Tetragonal HfCu3S4 from first principles

HfCu3S4 was built from TiCu3S4 (I-42m) by replacing Ti by Hf.

We optimised the atoms and lattice with plane-wave r2SCAN in our DFT code, keeping the symmetry. For comparison we relaxed it with the hybrid HSE06 (our DFT code), PBEsol (our DFT code) and the machine-learned potential PET-MAD-S 1.6.

Computing times, on virtual CPUs of a shared AMD EPYC server
Method | k-points | One run
r2SCAN (our DFT code) | 10×10×10 | 2.9 min on 1 CPU
r2SCAN (VASP) | 10×10×10 | not given
PBEsol (our DFT code) | 10×10×10 | 1.7 min on 1 CPU
r2SCAN+SOC (our DFT code) | 10×10×10 | 3.8 min on 2 CPUs
HSE06 (our DFT code) | 8×8×8 | 63 s on 12 CPUs
PET-MAD-S 1.6 | n/a | under 1 s on 1 CPU
One run is the wall time to compute the 8-atom cell from scratch, at fixed geometry with those k-points, plus any analysis of its bands, orbitals and charges, which differs between methods.

The formation energy's elemental references include the S8 molecule. HSE06 tends to make a metal's bands too wide and its moments too large, so a GGA is often nearer to measurement. The density of states is a broadened average over interpolated bands, and can be 20% or more from the value at the Fermi level itself.

The crystal is tetragonal (I-42m). Its primitive cell in fractional coordinates:
a, b, c = 6.582, 6.582, 6.582 Å; α, β, γ = 132.04°, 132.04°, 70.17°
S 0.1111 0.6299 0
S 0.3701 0.3701 0.4812
S 0.6299 0.1111 0
S 0.8889 0.8889 0.5188
Hf 0.5 0.5 0
Cu 0 0 0
Cu 0.25 0.75 0.5
Cu 0.75 0.25 0.5

Property | r2SCAN | HSE06 | PBEsol | PET-MAD-S 1.6
Formation energy (eV/atom) | −0.793 | −0.719 | −0.655 | −0.812
Volume per atom (Å³) | 19.27 | 19.69 | 18.71 | 18.97
Bulk modulus (GPa) | n/a | n/a | 87 | 82
Density of states at E_F (states/eV per atom) | 1.07 | 0.66 | 1.03 | n/a
Shear modulus (GPa) | n/a | n/a | 6 | 17
Debye temperature from elasticity (K) | n/a | n/a | 130 | 225
Highest phonon at Γ (cm⁻¹) | n/a | n/a | 356 | 371

It has no band gap in r2SCAN, and the states at the Fermi level are mainly Cu d and S p. It has none in HSE06 either.

At 0 K, PET-MAD-S 1.6 finds no imaginary vibration in a supercell of 64 atoms.